Relaxed structures: ZnS

One point defect at a time was put into ZnS: Zn vacancy (site 1 of 5); Zn vacancy (site 3 of 5). The perfect cell has 30 atoms. Its lattice was held, and the atoms relaxed.

A neutral Zn vacancy (site 1 of 5) in ZnS (Cm), 30-atom cell, spin-polarized, relaxed in PBE (VASP):
29
Lattice="0 6.6661 0 5.773 3.333 0 -1.9243 -1.111 -15.7386" pbc="T T T"
Zn -1.886 -1.089 -15.683
Zn 0.003 2.182 -15.684
Zn 1.891 5.578 -15.684
S 0.003 0.002 -14.921
S 1.927 3.335 -14.941
S 3.852 6.667 -14.941
Zn 1.928 3.336 -12.537
Zn 3.853 6.667 -12.537
S 0.003 2.196 -11.834
S 3.873 2.236 -11.833
S 1.903 5.571 -11.834
Zn -0.002 2.221 -9.522
Zn 3.844 2.219 -9.521
Zn 1.923 5.553 -9.522
S 1.918 1.108 -8.671
S -0.002 4.446 -8.673
S 3.849 4.441 -8.673
Zn 1.922 1.109 -6.313
Zn -0.003 4.442 -6.316
Zn 3.845 4.443 -6.316
S -0.004 2.221 -5.503
S 3.847 2.221 -5.504
S 1.921 5.552 -5.503
Zn 0.003 2.221 -3.13
Zn 3.847 2.221 -3.131
Zn 1.925 5.558 -3.13
S 0 0 -2.347
S 1.925 3.334 -2.348
S 3.85 6.666 -2.348

A neutral Zn vacancy (site 3 of 5) in ZnS (Cm), 30-atom cell, spin-polarized, relaxed in PBE (VASP):
29
Lattice="0 6.6661 0 5.773 3.333 0 -1.9243 -1.111 -15.7386" pbc="T T T"
S -0.002 -0.001 -14.953
S 1.923 3.331 -14.953
S 3.845 6.664 -14.954
Zn 1.925 3.336 -12.575
Zn 0.003 6.665 -12.575
Zn 3.854 6.669 -12.575
S 0.002 2.223 -11.789
S 3.85 2.224 -11.789
S 1.927 5.557 -11.789
Zn 0.003 2.27 -9.39
Zn 1.885 5.533 -9.392
Zn 3.892 8.867 -9.39
S 1.927 1.112 -8.647
S 0.002 4.445 -8.612
S 3.851 4.446 -8.647
Zn 1.924 1.113 -6.253
Zn 3.85 4.442 -6.253
S 0 2.244 -5.534
S 1.91 5.547 -5.533
S 3.867 8.877 -5.534
Zn -0.003 2.217 -3.221
Zn 3.843 2.222 -3.221
Zn 1.922 5.554 -3.22
S 1.918 3.334 -2.374
S -0.003 6.66 -2.374
S 3.849 6.667 -2.375
Zn -0.002 -0.001 -0.02
Zn 1.922 3.332 -0.02
Zn 3.845 6.664 -0.02
